Crystal record: ZrMo4Se10 (P-3m1)

This crystal was derived from ZrTi4S10 (P-3m1; itself made from HfTi4Se10 by substitution) by replacing S by Se, then replacing Ti by Mo.

Structure relaxed by r2SCAN+rVV10 in our DFT code. Also run on that structure: the hybrid HSE06 (our DFT code) and r2SCAN-L (VASP). Relaxed separately: rVV10 (our DFT code).

Computing times, on virtual CPUs of a shared AMD EPYC server
Method | k-points | One run
r2SCAN+rVV10 (our DFT code) | 9×9×1 | 32 s on 2 CPUs
r2SCAN+rVV10 (VASP) | 9×9×1 | not given
rVV10 (our DFT code) | 9×9×1 | 32 s on 1 CPU
r2SCAN-L (VASP) | 9×9×1 | not given
HSE06 (our DFT code) | 9×9×1 | 39 s on 8 CPUs
PBEsol+DMFT (w2dynamics) | 12×12×1 | not given
One run is the wall time to compute the 15-atom cell from scratch, at fixed geometry with those k-points, plus any analysis of its bands, orbitals and charges, which differs between methods. DMFT's k-points and times are for primitive cells, which can have fewer atoms, and one run covers its bands and all the iterations of its loop.

A machine-learned potential finds that this structure, once disturbed, distorts and gains at least 112 meV per atom. HSE06 tends to make a metal's bands too wide and its moments too large, so a GGA is often nearer to measurement. r2SCAN-L is an orbital-free form of r2SCAN, which takes the density's Laplacian in place of the kinetic energy density. The density of states is a broadened average over interpolated bands, and can be 20% or more from the value at the Fermi level itself.

data_ZrMo4Se10
_symmetry_space_group_name_H-M 'P-3m1'
_symmetry_Int_Tables_number 164
_cell_length_a 3.432
_cell_length_b 3.432
_cell_length_c 31.273
_cell_angle_alpha 90
_cell_angle_beta 90
_cell_angle_gamma 120
loop_
_atom_site_label
_atom_site_fract_x
_atom_site_fract_y
_atom_site_fract_z
Se1 0.6667 0.3333 0.2465
Se2 0.6667 0.3333 0.0476
Se3 0.3333 0.6667 0.1511
Se4 0.3333 0.6667 0.3499
Se5 0.6667 0.3333 0.4446
Mo1 0 0 0.2982
Mo2 0 0 0.0994
Zr1 0 0 0.5

At 0 K, rVV10 finds no imaginary vibration at the zone centre.

Property | Method and value
Formation energy (eV/atom) | r2SCAN+rVV10 gives −0.652, rVV10 gives −0.510
Volume per atom (Å³) | r2SCAN+rVV10 gives 21.26, rVV10 gives 21.93
Density of states within 0.4 eV of E_F (states/eV per atom) | r2SCAN+rVV10 gives 0.54, HSE06 gives 0.38, rVV10 gives 0.62, r2SCAN-L gives 0.60
Highest phonon at Γ (cm⁻¹) | rVV10 gives 277

It has no band gap in r2SCAN+rVV10, and the states at the Fermi level are mainly Mo d and Se p. It has none in HSE06 either. Dynamical mean-field theory (PBEsol+DMFT in w2dynamics; U = 3.2 eV and J = 0.53 eV on Mo d; a static U of 3 eV on Se p) describes the paramagnet at 600 K. Such results depend on U and J, and some true Mott insulators stay metals. The paramagnet is a Fermi liquid. It has a mass enhancement of 1.1 and no large unscreened d moment.